Crystal record: Na3BSe3 (C2/c)

This crystal was derived from Na3BS3 (C2/c) by replacing S by Se.

The geometry is from r2SCAN (VASP, 520 eV cutoff) under symmetry constraints. Single-point runs followed with the hybrid HSE06@PBE (GPAW) and LDA+SOC (GPAW). Values from PBEsol (VASP) follow a separate relaxation.

Computing times, on virtual CPUs of a shared Intel Xeon server
Method | k-points | One run
r2SCAN (VASP) | 4×4×3 | not given
r2SCAN (GPAW) | 4×4×3 | 11 min on 8 CPUs
PBEsol (VASP) | 4×4×3 | not given
LDA+SOC (GPAW) | 4×4×3 | 5.9 min on 2 CPUs
r2SCAN+D3(BJ) (GPAW) | 4×4×3 | 13 min on 8 CPUs
HSE06@PBE (GPAW) | 3×3×2 | 3.2 min on 4 CPUs
One run is the wall time to compute the 14-atom cell from scratch, at fixed geometry with those k-points, plus any analysis of its bands, orbitals and charges, which differs between methods.

Monoclinic, C2/c (No. 15), with a = 12.241 Å, b = 6.912 Å, c = 8.735 Å, β = 117.9°
B 4e (0, 0.079, 3/4)
Na 8f (0.0948, 0.721, 0.004), 4c (1/4, 1/4, 0)
Se 8f (0.1400, 0.063, 0.251), 4e (0, 0.633, 1/4)

Na has 6 Se at 2.91 to 3.32 Å; B has 3 Se at 1.97 to 1.99 Å.

Property | Method and value
Band gap (eV) | r2SCAN gives 2.45, HSE06@PBE gives 3.04, PBEsol gives 1.97, LDA+SOC gives 1.92
Formation energy (eV/atom) | r2SCAN gives −0.972, PBEsol gives −0.767
Volume per atom (Å³) | r2SCAN gives 23.32, PBEsol gives 23.15
Harmonic-mean electron mass (m_e) | r2SCAN gives 1.495, PBEsol gives 1.337, LDA+SOC gives 1.317
Harmonic-mean hole mass (m_e) | r2SCAN gives 1.50, PBEsol gives 1.41, LDA+SOC gives 1.42

In r2SCAN the gap is indirect; the valence edge is mainly Se p; the conduction edge is mainly B p and Se p.

At 0 K, the machine-learned potential PET-OMat-S finds no imaginary vibration at the zone centre.